Relaxed structures: InAl3As4

Films of InAl3As4 with (010) faces were cut to different thicknesses. Each has the bulk's composition, and bare surfaces. Indices refer to the conventional cell of the ordered crystal (Cm). On the hexagonal axes of the simpler crystal in which Al and In aren't told apart, (010) is of the type {11-20}. The in-plane lattice was held at the bulk's, and all atoms relaxed.

InAl3As4 (Cm), relaxed in PBEsol:
{"group": "Cm", "cell": {"a": 15.127, "b": 4.075, "c": 7.048, "beta": 117.66}, "sites": [["Al", "2a", 0.2471, 0.5, 0.0813], ["Al", "2a", 0.2535, 0, 0.5859], ["Al", "2a", 0.4998, 0.5, 0.6652], ["As", "2a", 0.0629, 0.5, 0.8827], ["As", "2a", 0.0705, 0, 0.4173], ["As", "2a", 0.304, 0, 0.9727], ["As", "2a", 0.3137, 0.5, 0.4782], ["In", "2a", 0.4986, 0, 0.1668]]}

The (010) surface of InAl3As4 (Cm), 4.1 Å film, relaxed in PBEsol:
16
Lattice="13.3977 -0.0001 0 -0.0133 7.0483 0 0 0 15.0376" pbc="T T F"
As 10.899 5.923 6.089
As 7.641 1.03 6.196
As 1.084 1.204 6.24
As 4.304 5.95 6.558
Al 9.901 0.846 7.047
In 13.251 6.155 7.144
Al 6.602 6.193 7.299
Al 3.205 0.892 7.364
Al 13.307 2.669 7.738
Al 9.897 4.416 7.673
In 6.559 2.631 7.894
Al 3.196 4.37 7.991
As 11.01 2.425 8.479
As 0.936 4.555 8.841
As 7.776 4.728 8.798
As 4.207 2.399 8.948

The (010) surface of InAl3As4 (Cm), 6.1 Å film, relaxed in PBEsol:
24
Lattice="13.3977 -0.0001 0 -0.0133 7.0483 0 0 0 17.0752" pbc="T T F"
As 7.635 1.276 6.184
As 0.914 1.419 6.289
As 10.759 5.634 6.291
As 4.223 5.818 6.352
In 13.23 6.176 6.808
Al 9.867 0.731 6.939
Al 6.534 6.304 6.92
Al 3.17 0.854 6.95
Al 0.184 2.215 8.538
In 6.857 2.246 8.538
As 10.986 2.292 8.538
As 4.204 2.429 8.538
As 1.02 4.576 8.538
Al 10.182 4.742 8.538
As 7.646 4.798 8.538
Al 3.52 4.856 8.538
Al 9.867 0.731 10.136
Al 3.17 0.854 10.125
Al 6.534 6.304 10.155
In 13.23 6.176 10.267
As 4.223 5.818 10.723
As 0.914 1.419 10.786
As 10.759 5.634 10.784
As 7.635 1.276 10.892

The (010) surface of InAl3As4 (Cm), 8.2 Å film, relaxed in PBEsol:
32
Lattice="13.3977 -0.0001 0 -0.0133 7.0483 0 0 0 19.1128" pbc="T T F"
As 7.605 1.207 6.143
As 10.745 5.721 6.242
As 0.924 1.383 6.263
As 4.217 5.826 6.444
In 13.181 6.213 6.927
Al 9.814 0.751 7.015
Al 3.105 0.805 7.12
Al 6.505 6.315 7.068
Al 0.114 2.288 8.401
In 6.791 2.292 8.391
Al 10.126 4.729 8.396
As 10.971 2.354 8.483
As 0.998 4.589 8.547
Al 3.481 4.76 8.527
As 4.17 2.373 8.644
As 7.631 4.779 8.596
As 0.939 1.255 10.517
As 10.862 5.897 10.469
As 7.703 1.065 10.566
Al 10.186 1.236 10.586
As 4.265 5.879 10.63
Al 3.434 1.205 10.717
In 0.085 5.816 10.722
Al 6.806 5.812 10.712
Al 13.211 2.791 12.045
Al 9.797 4.329 11.993
Al 3.109 4.275 12.098
In 6.489 2.689 12.186
As 10.922 2.302 12.669
As 4.053 2.197 12.871
As 7.616 4.907 12.85
As 0.9 4.731 12.97

The (010) surface of InAl3As4 (Cm), 10.2 Å film, relaxed in PBEsol:
40
Lattice="13.3977 -0.0001 0 -0.0133 7.0483 0 0 0 21.1504" pbc="T T F"
As 7.607 1.249 6.149
As 0.88 1.39 6.302
As 10.699 5.69 6.322
As 4.209 5.839 6.407
In 13.146 6.208 6.9
Al 6.497 6.34 7.017
Al 9.785 0.739 7.054
Al 3.088 0.81 7.072
In 6.779 2.302 8.413
Al 0.089 2.269 8.463
As 10.955 2.337 8.53
As 0.997 4.558 8.456
Al 10.104 4.709 8.492
Al 3.466 4.782 8.497
As 7.612 4.787 8.538
As 4.16 2.406 8.557
As 7.691 1.104 10.575
Al 3.398 1.211 10.575
Al 10.17 1.153 10.575
As 0.911 1.261 10.575
In 0.087 5.807 10.575
As 10.852 5.818 10.575
As 4.238 5.908 10.575
Al 6.747 5.873 10.575
As 10.955 2.337 12.621
As 4.16 2.406 12.593
As 7.612 4.787 12.613
Al 0.089 2.269 12.687
In 6.779 2.302 12.737
As 0.997 4.558 12.694
Al 10.104 4.709 12.659
Al 3.466 4.782 12.653
Al 9.785 0.739 14.097
Al 3.088 0.81 14.078
Al 6.497 6.34 14.133
In 13.146 6.208 14.251
As 4.209 5.839 14.743
As 0.88 1.39 14.849
As 10.699 5.69 14.828
As 7.607 1.249 15.002
